Computed properties of Mo6SbTe8 (R-3)

Mo6SbTe8 was derived from Mo6SbS8 (R-3) by replacing S by Te.

Method
We optimised the atoms and lattice with plane-wave PBEsol in VASP, keeping the symmetry. For comparison we relaxed it with the machine-learned potential PET-OMAD-S.

Computing times, on virtual CPUs of a shared server
Method | k-points | One run
PBEsol (VASP) | 5×5×5 | 3.5 min on 4 CPUs
r2SCAN (VASP) | 5×5×5 | 3.7 min on 8 CPUs
PET-OMAD-S | n/a | under 1 s on 1 CPU
One run is the wall time to compute the 15-atom cell from scratch, at fixed geometry with those k-points, plus any analysis of its bands, orbitals and charges, which differs between methods.

The density of states is a broadened average over interpolated bands, and can be 20% or more from the value at the Fermi level itself.

Properties
Property | Method and value
Formation energy (eV/atom) | PBEsol gives −0.174, PET-OMAD-S gives −0.136
Volume per atom (Å³) | PBEsol gives 23.98, PET-OMAD-S gives 24.19
Bulk modulus (GPa) | PET-OMAD-S gives 54
Density of states within 0.4 eV of E_F (states/eV per atom) | PBEsol gives 0.44

It has no band gap in PBEsol, and the states at the Fermi level are mainly Mo d and Te p.

Stability
At 0 K, PET-OMAD-S finds no imaginary vibration at the zone centre.

Structure
The crystal is trigonal (R-3). Its primitive cell in POSCAR format:
Mo6SbTe8
1.0
5.0043 2.8892 4.1465
-5.0043 2.8892 4.1465
0 -5.7784 4.1465
Te Mo Sb
8 6 1
Direct
0.7641 0.7641 0.7641
0.2359 0.2359 0.2359
0.6188 0.889 0.2473
0.2473 0.6188 0.889
0.889 0.2473 0.6188
0.3812 0.111 0.7527
0.7527 0.3812 0.111
0.111 0.7527 0.3812
0.5772 0.4407 0.7525
0.7525 0.5772 0.4407
0.4407 0.7525 0.5772
0.4228 0.5593 0.2475
0.2475 0.4228 0.5593
0.5593 0.2475 0.4228
0 0 0